Magnetic moments of Li2TbMn6Cu3 (Ama2)

The starting structure is that of Mg2DyCu9 (P63/mmc), with Dy replaced by Tb, the Cu on one of its sites replaced by Mn, and Mg replaced by Li.

VASP relaxed the atoms and the lattice in PBE, with PBE PAW potentials (Li_sv, Mn_pv, Cu, Tb_3), a 520 eV cutoff, Gaussian smearing of 0.1 eV and 7×7×2 k-points along the computed cell's own vectors. The spins are collinear and spin–orbit coupling is left out, so no moment has an orbital part. An atom's moment is the part within a sphere round it, so the atoms' moments needn't add up to the cell's. In a test, such moments on V to Ni lay typically 0.2 to 0.4 μB from measured ordered moments. In a test, a search of spin orders like the one below ended with antiparallel spins for three in four known antiferromagnets, and with parallel ones for seven in eight ferromagnets.

Computing times, on virtual CPUs of a shared server
Method | k-points | Work | Runs | Total CPU time
PBE (VASP) | 7×7×2 | 1 cell of 24 atoms, relaxed | 18 | 39 h
A total includes any relaxation, mostly from another method's geometry, and further runs for band edges, spin states, other properties or references, whose cells and meshes can differ.

A machine-learned potential finds that the relaxed structure, once disturbed, distorts and gains about 7 meV per atom or more. The relaxed crystal lies within 0.1 Å of the higher symmetry Cmcm. In a test of crystals so near a higher symmetry, about one in twenty had stopped over 1 meV per atom short of its minimum. The 4f electrons of Tb are frozen in the core, as in Tb³⁺, so no computed moment includes theirs. By Hund's rules the free ion has 9 μB, from spin and orbit together, and a crystal's field can lower that. The PBE formation energy is against the pure elements, each relaxed by the same method, and has no fitted corrections. In a test on known compounds, such values lay typically 0.05 eV per atom from measured enthalpies, and over 0.18 in one case of ten.

The crystal is orthorhombic (Ama2). Its 24-atom cell in fractional coordinates:
a, b, c = 4.887, 5.041, 16.886 Å; α, β, γ = 90°, 90°, 119°
Li 0.6654 0.3347 0.0303
Li 0.3307 0.6653 0.9697
Li 0.3307 0.6653 0.5303
Li 0.6654 0.3347 0.4697
Mn 0.1735 0.8332 0.1222
Mn 0.3403 0.1668 0.6222
Mn 0.6663 0.8335 0.378
Mn 0.3403 0.1668 0.8778
Mn 0.8328 0.1665 0.878
Mn 0.161 0.3329 0.3767
Mn 0.161 0.3329 0.1233
Mn 0.8282 0.6671 0.6233
Mn 0.6663 0.8335 0.122
Mn 0.8282 0.6671 0.8767
Mn 0.8328 0.1665 0.622
Mn 0.1735 0.8332 0.3778
Cu 0.0032 0.0083 0.75
Cu 0.9998 0 0
Cu 0.6649 0.3246 0.75
Cu 0.9998 0 0.5
Cu 0.3403 0.6754 0.25
Cu 0.9949 0.9917 0.25
Tb 0.3338 0.6666 0.75
Tb 0.6672 0.3335 0.25

Spin moments in μB, without the 4f electrons of Tb, in the same order of atoms:
PBE: 0.00 0.00 0.00 0.00 3.07 3.07 2.80 −3.07 2.80 3.03 −3.03 −3.03 −2.79 3.03 −2.79 −3.07 0.00 0.00 0.00 0.00 0.00 0.00 0.00 0.00

Net spin moment of the 24-atom cell, without the 4f electrons of Tb: PBE gives 0.00 μB
Formation energy: PBE gives 0.189 eV/atom
Volume: PBE gives 15.16 Å³ per atom

In PBE the state given has antiparallel spins that cancel, and no gap or one of under 0.1 eV. Its spins started with sizes of 4 μB on Mn. The crystal was first relaxed from a start with parallel spins, and two other patterns of signs were then tried at that geometry. The lower lay 60 meV per atom of Mn below the first state, so it was relaxed in its turn and is the one given. The first had no atom with a moment of 0.1 μB or more, with a net moment of 0.00 μB for this cell. An order that wasn't tried may lie lower. The relaxation kept the symmetry of the atoms and their starting spins. Any distortions of under 0.02 Å were then averaged out. The crystal started in the space group P63/mmc and ended in Ama2. That change may belong to this one state at 0 K, and need not be seen in a sample.

As the formation energy is positive, the crystal is unstable against its elements in this method.